Sn4SeTe7 (P3m1)

Sn4SeTe7 was modelled from W4SeTe7 (P3m1; itself made from WTe2 by substitution) by replacing W by Sn.

VASP relaxed the cell in rev-vdW-DF2, with PBE PAW potentials (Se, Sn_d, Te), a 450 eV cutoff, Gaussian smearing of 0.1 eV. That geometry also served for r2SCAN (VASP).

Computing times, on virtual CPUs of a shared server
Method | k-points | One run
rev-vdW-DF2 (VASP) | 11×11×1 | 3 min on 12 CPUs
r2SCAN (VASP) | 11×11×1 | 22 min on 2 CPUs
One run is the wall time to compute the 12-atom cell from scratch, at fixed geometry with those k-points, plus any analysis of its bands, orbitals and charges, which differs between methods.

The cell's proportions changed by 31% as it relaxed. A machine-learned potential finds that this structure, once disturbed, distorts and gains at least 95 meV per atom. The density of states is a broadened average over interpolated bands, and can be 20% or more from the value at the Fermi level itself.

The crystal is trigonal (P3m1). Its primitive cell in fractional coordinates:
a, b, c = 4.134, 4.134, 25.12 Å; α, β, γ = 90°, 90°, 120°
Se 0.6667 0.3333 0.5553
Te 0.3333 0.6667 0.9464
Te 0.3333 0.6667 0.7902
Te 0.6667 0.3333 0.7032
Te 0.6667 0.3333 0.0523
Te 0.3333 0.6667 0.4516
Te 0.3333 0.6667 0.2959
Te 0.6667 0.3333 0.2083
Sn 0.6667 0.3333 0.8731
Sn 0.3333 0.6667 0.6183
Sn 0.6667 0.3333 0.3797
Sn 0.3333 0.6667 0.1257

Method | Formation energy (eV/atom) | Volume per atom (Å³) | Density of states within 0.4 eV of E_F (states/eV per atom)
rev-vdW-DF2 | −0.068 | 30.98 | 0.56
r2SCAN | n/a | n/a | 0.50

It has no band gap in rev-vdW-DF2, and the states at the Fermi level are mainly Te p.